Relaxed structures: Hf5MoN6

Films of Hf5MoN6 with (10-10) faces were cut to different thicknesses. Each has the bulk's composition, and bare surfaces. Indices refer to the conventional cell of the ordered crystal (P-62m). On the hexagonal axes of the simpler crystal in which Mo and Hf aren't told apart, (10-10) is of the type {11-20}. The in-plane lattice was held at the bulk's, and all atoms relaxed.

Hf5MoN6 (P-62m), relaxed in PBEsol:
{"group": "P-62m", "cell": {"a": 5.314, "c": 5.459}, "sites": [["Hf", "2d", "1/3", "2/3", 0.5], ["Hf", "3f", 0, 0.3269, 0], ["Mo", "1b", 0, 0, 0.5], ["N", "6i", 0, 0.6687, 0.2523]]}

The (10-10) surface of Hf5MoN6 (P-62m), 4.6 Å film, relaxed in r2SCAN:
12
Lattice="5.3434 0 0 0 5.5056 0 0 0 16.0682" pbc="T T F"
Hf 3.283 0 6.562
N 1.789 1.389 6.617
Hf 0.277 2.753 6.555
N 1.789 4.117 6.617
Hf 0.792 0 8.034
N 4.44 1.403 8.034
Mo 2.771 2.753 8.034
N 4.44 4.103 8.034
Hf 3.283 0 9.506
N 1.789 1.389 9.451
Hf 0.277 2.753 9.513
N 1.789 4.117 9.451

The (10-10) surface of Hf5MoN6 (P-62m), 4.6 Å film, relaxed in PBEsol:
12
Lattice="5.3142 0 0 0 5.4585 0 0 0 16.0682" pbc="T T F"
Hf 3.283 0 6.567
N 1.79 1.387 6.631
Hf 0.252 2.729 6.562
N 1.79 4.071 6.631
Hf 0.777 0 8.034
N 4.402 1.393 8.034
Mo 2.757 2.729 8.034
N 4.402 4.065 8.034
N 1.79 1.387 9.437
N 1.79 4.071 9.437
Hf 3.283 0 9.501
Hf 0.252 2.729 9.506

The (10-10) surface of Hf5MoN6 (P-62m), 9.2 Å film, relaxed in r2SCAN:
24
Lattice="5.3434 0 0 0 5.5056 0 0 0 20.6705" pbc="T T F"
Hf 0.266 2.753 6.529
Hf 3.308 0 6.555
N 1.793 1.392 6.623
N 1.793 4.113 6.623
N 4.455 1.391 7.941
N 4.455 4.114 7.941
Hf 0.86 0 8.007
Mo 2.717 2.753 8.04
Hf 3.512 0 9.534
N 1.777 1.375 9.589
Hf 0.005 2.753 9.56
N 1.777 4.131 9.589
Hf 0.84 0 11.137
N 4.448 1.375 11.082
Hf 2.677 2.753 11.11
N 4.448 4.131 11.082
Mo 0.045 2.753 12.63
Hf 3.532 0 12.663
N 1.783 1.391 12.73
N 1.783 4.114 12.73
N 4.464 1.392 14.048
N 4.464 4.113 14.048
Hf 0.637 0 14.116
Hf 2.937 2.753 14.141

The (10-10) surface of Hf5MoN6 (P-62m), 9.2 Å film, relaxed in PBEsol:
24
Lattice="5.3142 0 0 0 5.4585 0 0 0 20.6705" pbc="T T F"
Hf 0.239 2.729 6.539
Hf 3.307 0 6.565
N 1.797 1.395 6.645
N 1.797 4.064 6.645
Hf 0.845 0 8.011
N 4.414 1.386 7.963
N 4.414 4.073 7.963
Mo 2.701 2.729 8.061
Hf 3.502 0 9.548
N 1.774 1.37 9.578
Hf 0.007 2.729 9.56
N 1.774 4.088 9.578
Hf 0.845 0 11.123
N 4.431 1.37 11.093
Hf 2.664 2.729 11.11
N 4.431 4.088 11.093
Mo 0.044 2.729 12.609
Hf 3.502 0 12.659
N 1.757 1.386 12.708
N 1.757 4.073 12.708
N 4.454 1.395 14.025
N 4.454 4.064 14.025
Hf 0.65 0 14.106
Hf 2.896 2.729 14.132

The (10-10) surface of Hf5MoN6 (P-62m), 13.8 Å film, relaxed in r2SCAN:
36
Lattice="5.3434 0 0 0 5.5056 0 0 0 25.2728" pbc="T T F"
Hf 3.309 0 6.539
Hf 0.266 2.753 6.516
N 1.794 1.393 6.611
N 1.794 4.112 6.611
N 4.455 1.392 7.929
N 4.455 4.114 7.929
Hf 0.862 0 7.997
Mo 2.717 2.753 8.03
Hf 3.515 0 9.51
Hf 0.002 2.753 9.546
N 1.781 1.379 9.566
N 1.781 4.127 9.566
Hf 0.859 0 11.136
N 4.445 1.379 11.08
Hf 2.675 2.753 11.092
N 4.445 4.126 11.08
Hf 3.618 0 12.636
N 1.784 1.38 12.636
Mo 5.342 2.753 12.636
N 1.784 4.125 12.636
Hf 0.859 0 14.137
N 4.445 1.379 14.193
Hf 2.675 2.753 14.18
N 4.445 4.126 14.193
N 1.781 1.379 15.707
Hf 0.002 2.753 15.727
N 1.781 4.127 15.707
Hf 3.515 0 15.763
Mo 2.717 2.753 17.243
Hf 0.862 0 17.275
N 4.455 1.392 17.344
N 4.455 4.114 17.344
Hf 3.309 0 18.734
N 1.794 1.393 18.662
N 1.794 4.112 18.662
Hf 0.266 2.753 18.757

The (10-10) surface of Hf5MoN6 (P-62m), 13.8 Å film, relaxed in PBEsol:
36
Lattice="5.3142 0 0 0 5.4585 0 0 0 25.2728" pbc="T T F"
Hf 0.239 2.729 6.541
Hf 3.307 0 6.56
N 1.798 1.395 6.646
N 1.798 4.064 6.646
Hf 0.844 0 8.012
N 4.415 1.386 7.964
N 4.415 4.073 7.964
Mo 2.704 2.729 8.061
Hf 3.503 0 9.538
N 1.776 1.374 9.568
Hf 0.003 2.729 9.561
N 1.776 4.084 9.568
Hf 0.868 0 11.12
N 4.432 1.374 11.107
Hf 2.661 2.729 11.101
N 4.432 4.085 11.107
Hf 3.573 0 12.636
N 1.756 1.376 12.636
Mo 0.001 2.729 12.636
N 1.756 4.083 12.636
Hf 0.868 0 14.153
N 4.432 1.374 14.166
Hf 2.661 2.729 14.172
N 4.432 4.085 14.166
Hf 3.503 0 15.735
N 1.776 1.374 15.704
Hf 0.003 2.729 15.712
N 1.776 4.084 15.704
Mo 2.704 2.729 17.212
Hf 0.844 0 17.261
N 4.415 1.386 17.309
N 4.415 4.073 17.309
N 1.798 1.395 18.627
N 1.798 4.064 18.627
Hf 3.307 0 18.713
Hf 0.239 2.729 18.732
